TaNb5W4Mo2 (I4mm)

This crystal was modelled from Ta3W2Mo (P4/mmm) by replacing 83.3% of the Ta by Nb in an ordered pattern.

VASP relaxed the cell in r2SCAN, with PBE PAW potentials (Nb_sv, Mo_sv, Ta_pv, W_sv), a 450 eV cutoff, Gaussian smearing of 0.1 eV. A copy was also relaxed with PBEsol (Quantum ESPRESSO) and the machine-learned potential MACE-MPA-0.

Computing times, on virtual CPUs of a shared Intel Xeon server
Method | k-points | One run
r2SCAN (VASP) | 7×7×7 | not given
PBEsol (Quantum ESPRESSO) | 7×7×7 | 8.3 min on 8 CPUs
MACE-MPA-0 | n/a | under 1 s on 1 CPU
One run is the wall time to compute the 12-atom cell from scratch, at fixed geometry with those k-points, plus any analysis of its bands, orbitals and charges, which differs between methods.

The density of states is a broadened average over interpolated bands, and can be 20% or more from the value at the Fermi level itself.

data_TaNb5W4Mo2
_symmetry_space_group_name_H-M 'I4mm'
_symmetry_Int_Tables_number 107
_cell_length_a 4.557
_cell_length_b 4.557
_cell_length_c 19.383
_cell_angle_alpha 90
_cell_angle_beta 90
_cell_angle_gamma 90
loop_
_atom_site_label
_atom_site_fract_x
_atom_site_fract_y
_atom_site_fract_z
Mo1 0 0.5 0.2499
Nb1 0 0 0.9998
Nb2 0 0 0.5002
Nb3 0 0 0.167
Nb4 0 0 0.6674
Nb5 0 0 0.3328
Ta1 0 0 0.8329
W1 0 0.5 0.0834
W2 0 0.5 0.4167

Formation energy (eV/atom): r2SCAN gives −0.086, PBEsol gives −0.089, MACE-MPA-0 gives −0.078
Volume per atom (Å³): r2SCAN gives 16.77, PBEsol gives 16.38, MACE-MPA-0 gives 17.01
Bulk modulus (GPa): MACE-MPA-0 gives 270
Density of states within 0.4 eV of E_F (states/eV per atom): r2SCAN gives 0.72, PBEsol gives 0.70

It has no band gap in r2SCAN, and the states at the Fermi level are mainly W d and Nb d.

At 0 K, MACE-MPA-0 finds no imaginary vibration in a supercell of 48 atoms.